Relaxed structures: TaNbFe

In TaNbFe, every Ta atom was replaced by Ti, Hf or W. Each began in the structure of TaNbFe, and the atoms and the lattice relaxed within its symmetry.

TaNbFe (Imma), relaxed in r2SCAN (our DFT code):
{"group": "Imma", "cell": {"a": 5.223, "b": 5.341, "c": 6.682}, "sites": [["Fe", "4d", 0.25, 0.25, 0.75], ["Nb", "4a", 0, 0, 0], ["Ta", "4e", 0, 0.25, 0.3875]]}

TaNbFe (Imma), relaxed in SG4 (VASP):
{"group": "Imma", "cell": {"a": 5.175, "b": 5.259, "c": 6.723}, "sites": [["Fe", "4d", 0.25, 0.25, 0.75], ["Nb", "4a", 0, 0, 0], ["Ta", "4e", 0, 0.25, 0.3851]]}

TaNbFe (Imma), relaxed in HSE06 (our DFT code):
{"group": "Imma", "cell": {"a": 5.241, "b": 5.416, "c": 6.531}, "sites": [["Fe", "4d", 0.25, 0.25, 0.75], ["Nb", "4a", 0, 0, 0], ["Ta", "4e", 0, 0.25, 0.3917]]}

TiNbFe (Imma), relaxed in r2SCAN (our DFT code):
{"group": "Imma", "cell": {"a": 5.196, "b": 5.483, "c": 6.436}, "sites": [["Fe", "4d", 0.25, 0.25, 0.75], ["Nb", "4a", 0, 0, 0], ["Ti", "4e", 0, 0.25, 0.3961]]}

TiNbFe (Imma), relaxed in PBEsol (our DFT code):
{"group": "Imma", "cell": {"a": 5.136, "b": 5.391, "c": 6.478}, "sites": [["Fe", "4d", 0.25, 0.25, 0.75], ["Nb", "4a", 0, 0, 0], ["Ti", "4e", 0, 0.25, 0.3933]]}

TiNbFe (Imma), relaxed in HSE06 (our DFT code):
{"group": "Imma", "cell": {"a": 5.211, "b": 5.539, "c": 6.284}, "sites": [["Fe", "4d", 0.25, 0.25, 0.75], ["Nb", "4a", 0, 0, 0], ["Ti", "4e", 0, 0.25, 0.4011]]}

TiNbFe (Imma), relaxed in HISS (our DFT code):
{"group": "Imma", "cell": {"a": 5.232, "b": 5.574, "c": 6.193}, "sites": [["Fe", "4d", 0.25, 0.25, 0.75], ["Nb", "4a", 0, 0, 0], ["Ti", "4e", 0, 0.25, 0.4053]]}

HfNbFe (Imma), relaxed in PBEsol (our DFT code):
{"group": "Imma", "cell": {"a": 5.295, "b": 5.406, "c": 6.782}, "sites": [["Fe", "4d", 0.25, 0.25, 0.75], ["Hf", "4e", 0, 0.25, 0.3891], ["Nb", "4a", 0, 0, 0]]}

HfNbFe (Imma), relaxed in SG4 (VASP):
{"group": "Imma", "cell": {"a": 5.296, "b": 5.412, "c": 6.773}, "sites": [["Fe", "4d", 0.25, 0.25, 0.75], ["Hf", "4e", 0, 0.25, 0.3894], ["Nb", "4a", 0, 0, 0]]}

HfNbFe (Imma), relaxed in HSE06 (our DFT code):
{"group": "Imma", "cell": {"a": 5.392, "b": 5.594, "c": 6.57}, "sites": [["Fe", "4d", 0.25, 0.25, 0.75], ["Hf", "4e", 0, 0.25, 0.3969], ["Nb", "4a", 0, 0, 0]]}

HfNbFe (Imma), relaxed in HISS (our DFT code):
{"group": "Imma", "cell": {"a": 5.411, "b": 5.638, "c": 6.483}, "sites": [["Fe", "4d", 0.25, 0.25, 0.75], ["Hf", "4e", 0, 0.25, 0.3998], ["Nb", "4a", 0, 0, 0]]}

WNbFe (Imma), spin-polarized, unstable to distortion according to a learned potential, relaxed in PBEsol (our DFT code):
{"group": "Imma", "cell": {"a": 5.055, "b": 5.099, "c": 6.783}, "sites": [["Fe", "4d", 0.25, 0.25, 0.75], ["Nb", "4a", 0, 0, 0], ["W", "4e", 0, 0.25, 0.3891]]}

WNbFe (Imma), spin-polarized, unstable to distortion according to a learned potential, relaxed in HSE06 (our DFT code) (doubtful):
{"group": "Imma", "cell": {"a": 5.1, "b": 5.295, "c": 6.888}, "sites": [["Fe", "4a", 0, 0, 0], ["Nb", "4c", 0.25, 0.25, 0.25], ["W", "4e", 0, 0.25, 0.6477]]}

WNbFe (Imma), spin-polarized, unstable to distortion according to a learned potential, relaxed in HISS (our DFT code):
{"group": "Imma", "cell": {"a": 5.12, "b": 5.322, "c": 6.826}, "sites": [["Fe", "4a", 0, 0, 0], ["Nb", "4c", 0.25, 0.25, 0.25], ["W", "4e", 0, 0.25, 0.6485]]}

HfNbFe (Imma), held on the lattice of TaNbFe, relaxed in r2SCAN (our DFT code):
{"group": "Imma", "cell": {"a": 5.223, "b": 5.34, "c": 6.682}, "sites": [["Fe", "4d", 0.25, 0.25, 0.75], ["Hf", "4e", 0, 0.25, 0.3895], ["Nb", "4a", 0, 0, 0]]}

HfNbFe (Imma), held on the lattice of TaNbFe, relaxed in PBEsol (our DFT code):
{"group": "Imma", "cell": {"a": 5.176, "b": 5.256, "c": 6.719}, "sites": [["Fe", "4d", 0.25, 0.25, 0.75], ["Hf", "4e", 0, 0.25, 0.3873], ["Nb", "4a", 0, 0, 0]]}

HfNbFe (Imma), held on the lattice of TaNbFe, relaxed in HSE06 (our DFT code):
{"group": "Imma", "cell": {"a": 5.241, "b": 5.415, "c": 6.53}, "sites": [["Fe", "4d", 0.25, 0.25, 0.75], ["Hf", "4e", 0, 0.25, 0.3939], ["Nb", "4a", 0, 0, 0]]}

HfNbFe (Imma), held on the lattice of TaNbFe, relaxed in HISS (our DFT code):
{"group": "Imma", "cell": {"a": 5.242, "b": 5.453, "c": 6.462}, "sites": [["Fe", "4d", 0.25, 0.25, 0.75], ["Hf", "4e", 0, 0.25, 0.396], ["Nb", "4a", 0, 0, 0]]}
